Relaxed structures: CoCl2

Sheets with different numbers of (0001) layers were taken from layered CoCl2, stacked as in the bulk. Each sheet stands free in vacuum, and its atoms and in-plane lattice relaxed.

CoCl2 (R-3m), spin-polarized, relaxed in r2SCAN+rVV10 (VASP):
{"group": "R-3m", "cell": {"a": 3.518, "c": 17.089}, "sites": [["Cl", "6c", 0, 0, 0.2558], ["Co", "3a", 0, 0, 0]]}

A sheet of CoCl2 (R-3m), 1 layer, spin-polarized, relaxed in r2SCAN+rVV10 (VASP):
3
Lattice="3.516 0 0 -1.758 3.0449 0 0 0 15.6832" pbc="T T F"
Cl 0 2.03 6.511
Co 0 0 7.842
Cl 1.758 1.015 9.172

A sheet of CoCl2 (R-3m), 2 layers, spin-polarized, relaxed in r2SCAN+rVV10 (VASP):
6
Lattice="3.516 0 0 -1.758 3.045 0 0 0 21.3947" pbc="T T F"
Cl 0 2.03 6.491
Co 0 0 7.822
Cl 1.758 1.015 9.15
Cl 0 0 12.244
Co 1.758 1.015 13.573
Cl 0 2.03 14.904

A sheet of CoCl2 (R-3m), 3 layers, spin-polarized, relaxed in r2SCAN+rVV10 (VASP):
9
Lattice="3.5169 0 0 -1.7584 3.0457 0 0 0 27.1061" pbc="T T F"
Cl 0 2.03 6.484
Co 0 0 7.814
Cl 1.758 1.015 9.142
Cl 0 0 12.225
Co 1.758 1.015 13.553
Cl 0 2.03 14.881
Cl 1.758 1.015 17.964
Co 0 2.03 19.292
Cl 0 0 20.623
